Relaxed structures: Pt2CuAl

The amount of Si in Pt2CuAl was varied, by putting it in place of one Al atom in cells of 32 and 16 atoms. In each cell the atoms and the lattice relaxed.

Si substituting for Al in Pt2CuAl (P4/mmm), 12.5% Si, relaxed in r2SCAN:
{"group": "I4/mmm", "cell": {"a": 7.924, "c": 13.986}, "sites": [["Al", "2a", 0, 0, 0], ["Al", "4c", 0, 0.5, 0], ["Al", "4d", 0, 0.5, 0.25], ["Al", "4e", 0, 0, 0.2494], ["Cu", "8f", 0.25, 0.25, 0.25], ["Cu", "8h", 0.245, 0.245, 0], ["Pt", "16n", 0, 0.2473, 0.3785], ["Pt", "16n", 0, 0.2511, 0.1262], ["Si", "2b", 0, 0, 0.5]]}

Si substituting for Al in Pt2CuAl (P4/mmm), 12.5% Si, relaxed in PBEsol:
{"group": "I4/mmm", "cell": {"a": 7.876, "c": 14.013}, "sites": [["Al", "2b", 0, 0, 0.5], ["Al", "4c", 0, 0.5, 0], ["Al", "4d", 0, 0.5, 0.25], ["Al", "4e", 0, 0, 0.2504], ["Cu", "8f", 0.25, 0.25, 0.25], ["Cu", "8h", 0.2453, 0.2453, 0.5], ["Pt", "16n", 0, 0.2475, 0.1217], ["Pt", "16n", 0, 0.251, 0.3738], ["Si", "2a", 0, 0, 0]]}

Si substituting for Al in Pt2CuAl (P4/mmm), 12.5% Si, relaxed in HSE06:
{"group": "I4/mmm", "cell": {"a": 7.941, "c": 13.941}, "sites": [["Al", "2a", 0, 0, 0], ["Al", "4c", 0, 0.5, 0], ["Al", "4d", 0, 0.5, 0.25], ["Al", "4e", 0, 0, 0.2493], ["Cu", "8f", 0.25, 0.25, 0.25], ["Cu", "8h", 0.245, 0.245, 0], ["Pt", "16n", 0, 0.2471, 0.3787], ["Pt", "16n", 0, 0.2511, 0.1261], ["Si", "2b", 0, 0, 0.5]]}

Si substituting for Al in Pt2CuAl (P4/mmm), 25% Si, relaxed in r2SCAN:
{"group": "I4/mmm", "cell": {"a": 7.913, "c": 7.002}, "sites": [["Al", "2a", 0, 0, 0], ["Al", "4c", 0, 0.5, 0], ["Cu", "8h", 0.2351, 0.2351, 0], ["Pt", "16n", 0, 0.2483, 0.2678], ["Si", "2b", 0, 0, 0.5]]}

Si substituting for Al in Pt2CuAl (P4/mmm), 25% Si, relaxed in PBEsol:
{"group": "I4/mmm", "cell": {"a": 7.87, "c": 7.004}, "sites": [["Al", "2a", 0, 0, 0], ["Al", "4c", 0, 0.5, 0], ["Cu", "8h", 0.2358, 0.2358, 0], ["Pt", "16n", 0, 0.2484, 0.2671], ["Si", "2b", 0, 0, 0.5]]}

Si substituting for Al in Pt2CuAl (P4/mmm), 25% Si, relaxed in HSE06:
{"group": "I4/mmm", "cell": {"a": 7.922, "c": 6.993}, "sites": [["Al", "2a", 0, 0, 0], ["Al", "4c", 0, 0.5, 0], ["Cu", "8h", 0.2348, 0.2348, 0], ["Pt", "16n", 0, 0.2481, 0.2687], ["Si", "2b", 0, 0, 0.5]]}
